Cubic Mn2HgMg from first principles

This crystal was derived from Mn2HgZn (Fm-3m; itself made from MnZn by substitution) by replacing Zn by Mg.

The geometry is from PBE (Quantum ESPRESSO, 60 Ry cutoff) under symmetry constraints. Values from the machine-learned potential PET-OMat-S follow a separate relaxation.

Computing times, on virtual CPUs of a shared server
Method | k-points | One run
PBE (Quantum ESPRESSO) | 11×11×11 | 1.9 min on 6 CPUs
PET-OMat-S | n/a | under 1 s on 1 CPU
One run is the wall time to compute the 4-atom cell from scratch, at fixed geometry with those k-points, plus any analysis of its bands, orbitals and charges, which differs between methods.

A machine-learned potential finds that this structure, once disturbed, distorts and gains at least 40 meV per atom. The density of states is a broadened average over interpolated bands, and can be 20% or more from the value at the Fermi level itself. The formation energy's elemental references include antiferromagnetic fcc Mn. The Fermi velocity is from interpolated bands, which at times puts it 10 to 20% too low. Bulk Mn2HgMg was computed with one antiparallel order, which can lower its symmetry. At its relaxed geometry under PBE, the parallel order ends about 120 meV per magnetic atom higher, and no other order was tried.

Cubic, Fm-3m (No. 225), with a = 6.490 Å
Mn 8c (1/4, 1/4, 1/4)
Mg 4b (0, 0, 1/2)
Hg 4a (0, 0, 0)

At 0 K, PET-OMat-S finds almost no stiffness against one strain. In PBE it is unstable against its elements.

Method | Formation energy (eV/atom) | Volume per atom (Å³) | Density of states at E_F (states/eV per atom) | Mean Fermi velocity (10⁵ m/s)
PBE | 0.210 | 17.09 | 0.43 | 2.9
PET-OMat-S | 0.262 | 17.60 | n/a | n/a

It has no band gap in PBE, and the states at the Fermi level are mainly Mn d.